Relaxed structures: Hf6Fe5Rh

In Hf6Fe5Rh, one Fe atom in 10 (site 2 of 3) was replaced by Co or Zn. All runs used one cell of 24 atoms, in which the atoms and the lattice relaxed.

Co substituting for Fe (site 2 of 3) in Hf6Fe5Rh (C2/m), 1 in 10, spin-polarized, relaxed in PBEsol:
24
Lattice="2.2099 3.1331 -6.6223 -2.2099 -3.1331 -6.6223 -4.4188 6.2655 0" pbc="T T T"
Fe 0 0 -11.043
Hf -2.204 1.548 -11
Hf -2.215 4.718 -11
Hf 0.001 1.587 -8.865
Hf -4.42 4.679 -8.865
Fe -2.206 0.001 -8.826
Fe -2.209 3.133 -8.824
Fe -2.213 6.265 -8.826
Hf -2.21 -1.61 -6.623
Rh 0 0 -6.618
Hf -2.21 1.606 -6.628
Fe -4.421 3.132 -6.626
Fe 0.002 3.133 -6.626
Hf -2.209 4.66 -6.628
Hf -2.209 7.875 -6.623
Fe -2.211 -0.004 -4.414
Hf 0.006 1.585 -4.378
Co -2.209 3.133 -4.422
Hf -4.424 4.68 -4.378
Fe -2.207 6.269 -4.414
Fe 0 0 -2.207
Hf -2.209 1.541 -2.24
Hf -2.21 4.724 -2.24
Rh -2.209 3.133 0

Zn substituting for Fe (site 2 of 3) in Hf6Fe5Rh (C2/m), 1 in 10, spin-polarized, relaxed in PBEsol:
24
Lattice="2.2178 3.1443 -6.6506 -2.2178 -3.1443 -6.6506 -4.4351 6.2882 0" pbc="T T T"
Fe 0 0 -11.09
Hf -2.181 1.571 -11.043
Hf -2.254 4.717 -11.043
Fe -2.221 -0.001 -8.876
Hf 0.005 1.586 -8.9
Fe -2.218 3.144 -8.865
Hf -4.44 4.702 -8.9
Fe -2.215 6.29 -8.876
Hf -2.217 -1.618 -6.653
Rh 0 0 -6.66
Hf -2.217 1.59 -6.69
Hf -2.218 4.699 -6.69
Hf -2.218 7.906 -6.653
Fe -4.431 3.149 -6.645
Fe -0.005 3.139 -6.645
Fe -2.216 0.002 -4.428
Hf 0.037 1.572 -4.395
Zn -2.218 3.144 -4.44
Hf -4.472 4.716 -4.395
Fe -2.219 6.286 -4.428
Fe 0 0 -2.201
Hf -2.213 1.52 -2.223
Hf -2.223 4.769 -2.223
Rh -2.218 3.144 0.001
